Relaxed structures: Bi2GeO5

In Bi2GeO5, one Ge atom in 4 was replaced by Si or Sb. All runs used one cell of 32 atoms, in which the atoms and the lattice relaxed.

Si substituting for Ge in Bi2GeO5 (Cmc21), 1 in 4, relaxed in r2SCAN:
32
Lattice="0.0017 5.5144 5.3996 -0.0008 -5.5094 5.3944 7.7991 -2.7542 -0.0007" pbc="T T T"
Bi 5.177 -1.543 1.394
O 6.283 -3.699 1.828
O 1.498 -0.931 1.849
O 0.009 2.348 2.8
O 3.92 -2.655 2.887
O 3.85 0.099 2.886
Bi 5.186 -3.941 4.08
Bi 2.583 -1.174 4.082
Bi 5.184 1.551 4.096
Ge -0.001 -3.792 4.341
Si 0.002 1.744 4.351
O 1.512 -4.588 4.583
O 6.412 -1.799 4.589
O 1.38 0.934 4.596
O 0.015 3.083 5.349
O 7.788 -5.115 5.414
O 3.899 -5.566 5.577
O 3.94 -2.821 5.571
O 3.845 -0.076 5.576
O 3.917 2.689 5.587
Bi 2.632 -4.28 6.774
Bi 5.189 -1.528 6.772
Bi 2.608 1.216 6.792
Ge 7.797 1.013 6.995
Ge 0.004 -1.749 7.088
O 6.305 -3.675 7.328
O 1.512 -0.936 7.312
O 7.787 -0.425 8.067
O 3.94 -2.66 8.275
O 3.886 0.1 8.278
Bi 2.639 -1.206 9.49
O 6.301 -1.85 10

Si substituting for Ge in Bi2GeO5 (Cmc21), 1 in 4, relaxed in PBEsol:
32
Lattice="0.001 5.5003 5.3547 -0.0009 -5.4972 5.3515 7.7695 -2.748 -0.0007" pbc="T T T"
Bi 5.156 -1.52 1.433
O 6.236 -3.719 1.815
O 1.516 -0.956 1.835
O 0.01 2.276 2.693
O 3.872 -2.685 2.872
O 3.872 0.059 2.871
Bi 5.167 -3.948 4.097
Bi 2.577 -1.195 4.101
Bi 5.166 1.527 4.113
Ge -0.001 -3.781 4.277
Si 0.002 1.746 4.287
O 1.529 -4.551 4.545
O 6.368 -1.771 4.554
O 1.391 0.955 4.565
O 0.013 3.15 5.214
O 7.758 -5.027 5.277
O 3.916 -5.52 5.544
O 3.884 -2.779 5.535
O 3.867 -0.042 5.54
O 3.872 2.714 5.551
Bi 2.621 -4.254 6.772
Bi 5.168 -1.509 6.767
Bi 2.596 1.23 6.782
Ge 7.768 1.005 6.912
Ge 0.003 -1.746 6.998
O 1.53 -0.959 7.246
O 6.256 -3.693 7.263
O 7.759 -0.504 7.909
O 3.889 -2.694 8.218
O 3.905 0.062 8.221
Bi 2.625 -1.22 9.46
O 6.254 -1.821 9.918

Sb substituting for Ge in Bi2GeO5 (Cmc21), 1 in 4, spin-polarized, relaxed in r2SCAN:
32
Lattice="0.0199 5.587 5.5907 -0.0276 -5.5119 5.5144 7.8411 -2.7409 -0.0248" pbc="T T T"
Bi 5.178 -1.566 1.379
Ge 0.005 -1.716 1.867
O 6.312 -3.675 2.066
O 1.453 -0.821 2.203
O 0.053 2.173 2.23
O 3.885 -2.665 2.944
O 3.946 0.127 3.003
Bi 5.133 -3.952 4.138
Bi 2.665 -1.156 4.197
Bi 5.144 1.576 4.243
Sb 7.811 -0.771 4.288
Ge 7.811 -6.477 4.474
O 1.56 0.997 4.683
O 1.455 -4.566 4.845
O 6.336 -1.889 4.77
O 7.822 -4.855 5.265
O 3.803 -5.649 5.722
O 3.949 0.008 5.747
O 3.943 2.735 5.745
O 3.944 -2.828 5.761
O 0.2 3.301 5.802
Bi 2.606 -4.3 6.936
Ge -0.012 -1.675 7.027
Bi 5.219 -1.596 6.965
Bi 2.631 1.223 6.956
O 6.333 -3.657 7.445
O 1.478 -0.876 7.422
O 0.027 2.33 8.374
O 3.951 -2.598 8.537
O 3.848 0.162 8.529
Bi 2.654 -1.135 9.744
O 6.33 -1.694 10.379

Sb substituting for Ge in Bi2GeO5 (Cmc21), 1 in 4, spin-polarized, relaxed in PBEsol:
32
Lattice="0.0065 5.5538 5.5122 -0.014 -5.5115 5.4694 7.8227 -2.7516 -0.0162" pbc="T T T"
Bi 5.163 -1.551 1.425
Ge 0.001 -1.705 1.821
O 6.304 -3.66 2.111
O 1.499 -0.878 2.15
O 0.018 2.121 2.144
O 3.858 -2.726 2.93
O 3.97 0.061 2.963
Bi 5.145 -3.979 4.179
Bi 2.673 -1.203 4.205
Sb 7.804 -0.835 4.231
Bi 5.15 1.551 4.214
Ge 7.809 -6.5 4.395
O 6.275 -1.882 4.734
O 1.578 0.957 4.683
O 1.492 -4.554 4.762
O 0.002 -2.091 5.167
O 0.045 3.417 5.604
O 3.848 -5.613 5.674
O 3.894 -2.801 5.712
O 3.984 0.006 5.7
O 3.894 2.728 5.681
Bi 2.616 -4.302 6.92
Ge -0.007 -1.695 6.936
Bi 5.191 -1.572 6.947
Bi 2.649 1.218 6.942
O 6.301 -3.706 7.361
O 1.499 -0.93 7.367
O 0.018 2.246 8.172
O 3.895 -2.677 8.443
O 3.894 0.068 8.433
Bi 2.639 -1.185 9.673
O 6.29 -1.717 10.234
